Computed properties of CuSbSe (Pmn21)

The starting structure is a calculated one from the Alexandria database (agm002208907).

How was it computed?
r2SCAN: meta-GGA DFT (our DFT code), gave the structure
PBEsol: plane-wave DFT (our DFT code), relaxed for itself

Computing times, on virtual CPUs of a shared AMD EPYC server
Method | k-points | One run
r2SCAN (our DFT code) | 9×7×6 | 97 s on 1 CPU
PBEsol (our DFT code) | 9×7×6 | 61 s on 1 CPU
r2SCAN-L (VASP) | 9×7×6 | not given
r2SCAN+rVV10 (VASP) | 9×7×6 | not given
HSE06 (our DFT code) | 7×6×5 | 1.8 min on 4 CPUs
One run is the wall time to compute the 6-atom cell from scratch, at fixed geometry with those k-points, plus any analysis of its bands, orbitals and charges, which differs between methods.

The plasma energy is the unscreened one, from the bands' slopes on the Fermi surface, which was sampled on a fine grid of its own, and not on the k-mesh. It is not the plasmon's energy, which is shifted by transitions between bands. Among metals that have been measured, Drude fits to optical data mostly come within 10% of such values for simple and noble metals. They are up to about 40% lower for transition metals and their compounds, and lower still for strongly correlated ones. The mean over directions is a root mean square. The resistivity is only the part that phonons cause in a perfect, ordered crystal, by the Boltzmann equation with harmonic phonons and no thermal expansion. In tests, half of 74 compounds measured 1.1 to 2 times r2SCAN's value, or 1.2 to 2.1 times PBEsol's, in part from their defects. A quarter measured more, carbides often several times as much, and a few about a third less than was computed. The mean over directions is the inverse of the mean conductivity, and is near a polycrystal's value.

Where are the atoms?
{"space_group": "Pmn21 (No. 31)", "abc_angstrom": [3.847, 5.267, 6.332], "angles": [90, 90, 90], "sites": [["Cu", "2a", 0, 0.2223, 0.9991], ["Se", "2a", 0, 0.0554, 0.6235], ["Sb", "2a", 0, 0.4568, 0.3745]]}

What does the calculation predict?
Method | Formation energy (eV/atom) | Volume per atom (Å³) | Resistivity from phonons at 300 K (mean over directions), in μΩ cm | Drude plasma energy (mean over directions), in eV
r2SCAN | −0.103 | 21.38 | 47.5 | 3.96
PBEsol | −0.103 | 20.64 | 36.8 | 4.19

It has no band gap in r2SCAN. It has none in HSE06 either.

What is known of its stability?
At 0 K, r2SCAN finds no imaginary vibration in a supercell of 96 atoms.